Crystal record: Hf2CP (P63/mmc)

Hf2CP was modelled from V2CP (P63/mmc) by replacing V by Hf.

How was it computed?
The geometry is from r2SCAN (our DFT code, 500 eV cutoff) under symmetry constraints. Values from PBEsol (our DFT code) follow a separate relaxation.

Computing times, on virtual CPUs of a shared AMD EPYC server
Method | k-points | One run
r2SCAN (our DFT code) | 13×13×3 | 39 s on 1 CPU
PBEsol (our DFT code) | 13×13×3 | 26 s on 1 CPU
r2SCAN-L (VASP) | 13×13×3 | not given
LAK (VASP) | 13×13×3 | not given
HISS+SOC (our DFT code) | 11×11×3 | 2.2 min on 16 CPUs
HSE06 (our DFT code) | 11×11×3 | 24 s on 8 CPUs
One run is the wall time to compute the 8-atom cell from scratch, at fixed geometry with those k-points, plus any analysis of its bands, orbitals and charges, which differs between methods.

The formation energy's elemental references include diamond-cubic C and orthorhombic P. The resistivity is only the part that phonons cause in a perfect, ordered crystal, by the Boltzmann equation with harmonic phonons and no thermal expansion. In tests, half of 74 compounds measured 1.1 to 2 times r2SCAN's value, or 1.2 to 2.1 times PBEsol's, in part from their defects. A quarter measured more, carbides often several times as much, and a few about a third less than was computed. Spin-orbit coupling is left out, and can matter with Hf: in tests with Ta, W, Re, Ir and Pt, leaving it out put the resistivity 4 to 36% low. The mean over directions is the inverse of the mean conductivity, and is near a polycrystal's value.

Where are the atoms?
The crystal is hexagonal (P63/mmc). Its primitive cell in extended XYZ format, in Å:
8
Lattice="3.42 0 0 -1.71 2.9618 0 0 0 11.9774" pbc="T T T"
C 0 0 0
C 0 0 5.989
P 0 1.975 2.994
P 1.71 0.987 8.983
Hf 0 1.975 7.24
Hf 1.71 0.987 4.737
Hf 1.71 0.987 1.251
Hf 0 1.975 10.726

What is known of its stability?
At 0 K, r2SCAN finds no imaginary vibration in a supercell of 256 atoms.

What does the calculation predict?
Formation energy (eV/atom): r2SCAN gives −1.264, PBEsol gives −1.176
Volume per atom (Å³): r2SCAN gives 15.17, PBEsol gives 14.80
Resistivity from phonons at 300 K (mean over directions), in μΩ cm: r2SCAN gives 26.1, PBEsol gives 26.3
Bulk modulus (GPa): PBEsol gives 194

It has no band gap in r2SCAN, and the states at the Fermi level are mainly Hf d. It has none in HISS+SOC or HSE06 either.